Computed properties of WMoIrAl (F-43m)

This crystal was modelled from TaMoNiAl (I-4m2; itself made from TaAl3 by substitution) by replacing Ta by W, then replacing Ni by Ir.

Method
r2SCAN: meta-GGA DFT (our DFT code), gave the structure
HSE06: hybrid DFT (our DFT code), relaxed for itself
PBEsol: plane-wave DFT (our DFT code), relaxed for itself

Computing times, on virtual CPUs of a shared Intel Xeon server
Method | k-points | One run
r2SCAN (our DFT code) | 12×12×12 | 84 s on 1 CPU
PBEsol (our DFT code) | 12×12×12 | 51 s on 1 CPU
r2SCAN (our DFT code, second run) | 12×12×12 | 75 s on 1 CPU
HSE06 (our DFT code) | 10×10×10 | 2.3 min on 6 CPUs
RPA@r2SCAN (VASP) | n/a | not given
PBEsol+DMFT (w2dynamics) | 16×16×16 | not given
One run is the wall time to compute the 4-atom cell from scratch, at fixed geometry with those k-points, plus any analysis of its bands, orbitals and charges, which differs between methods. The RPA's time for a cell covers about twenty starts of its program, on the primitive cell and several k-meshes, which count as one run. DMFT's k-points and times are for primitive cells, which can have fewer atoms, and one run covers its bands and all the iterations of its loop.

HSE06 tends to make a metal's bands too wide and its moments too large, so a GGA is often nearer to measurement. The density of states is a broadened average over interpolated bands, and can be 20% or more from the value at the Fermi level itself.

Properties
Property | Method and value
Formation energy (eV/atom) | r2SCAN gives −0.318, HSE06 gives −0.374, PBEsol gives −0.254
Volume per atom (Å³) | r2SCAN gives 14.85, HSE06 gives 14.70, PBEsol gives 14.67
Bulk modulus (GPa) | HSE06 gives 281, PBEsol gives 273
Density of states at E_F (states/eV per atom) | r2SCAN gives 0.23, HSE06 gives 0.13, PBEsol gives 0.32
Shear modulus (GPa) | HSE06 gives 139, PBEsol gives 116

It has no band gap in r2SCAN, and the states at the Fermi level are mainly Mo d, Ir d and W d. It has none in HSE06 either. Dynamical mean-field theory (PBEsol+DMFT in w2dynamics; U = 3.2 eV and J = 0.53 eV on Mo d) describes the paramagnet at 600 K. Such results depend on U and J. The paramagnet is a Fermi liquid. It has a mass enhancement of 1.0 and no large unscreened d moment.

Stability
At 0 K, r2SCAN finds no imaginary vibration at the zone centre, though the machine-learned potential MACE-MPA-0 finds it unstable, with imaginary vibration in a supercell of 32 atoms (down to 37i cm⁻¹). The RPA's numerical error is about 5 meV per atom in a crystal with a clear gap and 15 in one without, or at times three times that, so it doesn't resolve smaller differences. In RPA@r2SCAN (VASP), at the r2SCAN geometry, this crystal's formation energy from the elements is −0.262 eV/atom.

Structure
data_WMoIrAl
_symmetry_space_group_name_H-M 'F-43m'
_symmetry_Int_Tables_number 216
_cell_length_a 6.193
_cell_length_b 6.193
_cell_length_c 6.193
_cell_angle_alpha 90
_cell_angle_beta 90
_cell_angle_gamma 90
loop_
_atom_site_label
_atom_site_fract_x
_atom_site_fract_y
_atom_site_fract_z
Al1 0 0 0.5
Ir1 0.25 0.25 0.75
Mo1 0.25 0.25 0.25
W1 0 0 0